MnPd2Bi (Pmma)

The starting structure is that of Pd3Bi (Pmma), with the Pd on one of its sites replaced by Mn.

VASP relaxed the atoms and the lattice in PBE, with PBE PAW potentials (Mn_pv, Pd, Bi), a 520 eV cutoff, Gaussian smearing of 0.1 eV and 3×5×5 k-points along the computed cell's own vectors. The spins are collinear and spin–orbit coupling is left out, so no moment has an orbital part. An atom's moment is the part within a sphere round it, so the atoms' moments needn't add up to the cell's. In a test, such moments on V to Ni lay typically 0.2 to 0.4 μB from measured ordered moments. In a test, a search of spin orders like the one below ended with antiparallel spins for three in four known antiferromagnets, and with parallel ones for seven in eight ferromagnets.

Computing times, on virtual CPUs of a shared Intel Xeon server
Method | k-points | Work | Runs | Total CPU time
PBE (VASP) | 3×5×5 | 1 cell of 16 atoms, relaxed | 9 | 2.9 h
A total includes any relaxation, mostly from another method's geometry, and further runs for band edges, spin states, other properties or references, whose cells and meshes can differ.

The PBE formation energy is against the pure elements, each relaxed by the same method, and has no fitted corrections. In a test on known compounds, such values lay typically 0.05 eV per atom from measured enthalpies, and over 0.18 in one case of ten. It doesn't show whether the crystal is stable against other compounds.

Net spin moment of the 16-atom cell: PBE gives 0.00 μB
Formation energy: PBE gives −0.095 eV/atom
Volume: PBE gives 18.03 Å³ per atom

In PBE the state given has antiparallel spins that cancel, and no gap or one of under 0.1 eV. Its spins started with sizes of 4 μB on Mn. The crystal was first relaxed from a start with parallel spins, and two other patterns of signs were then tried at that geometry. The lower lay 71 meV per atom of Mn below the first state, so it was relaxed in its turn and is the one given. The first had parallel spins, with a net moment of 17.13 μB for this cell. An order that wasn't tried may lie lower. The relaxation kept the symmetry of the atoms and their starting spins. Any distortions of under 0.02 Å were then averaged out.

The crystal is orthorhombic (Pmma). Its 16-atom cell in POSCAR format:
MnPd2Bi
1.0
9.3768 0 0
0 5.999 0
0 0 5.1273
Mn Pd Bi
4 8 4
Direct
0.25 0.2496 0.6917
0.25 0.7504 0.6917
0.75 0.2496 0.3083
0.75 0.7504 0.3083
0.5 0.5 0.5
0 0.5 0.5
0.75 0 0.86
0.25 0 0.14
0.5 0.7465 0
0 0.2535 0
0.5 0.2535 0
0 0.7465 0
0.25 0.5 0.1815
0.75 0.5 0.8185
0 0 0.5
0.5 0 0.5

Spin moments in μB, in the same order of atoms:
PBE: 3.89 −3.89 −3.89 3.89 0.00 0.00 0.00 0.00 0.00 0.00 0.00 0.00 0.00 0.00 0.00 0.00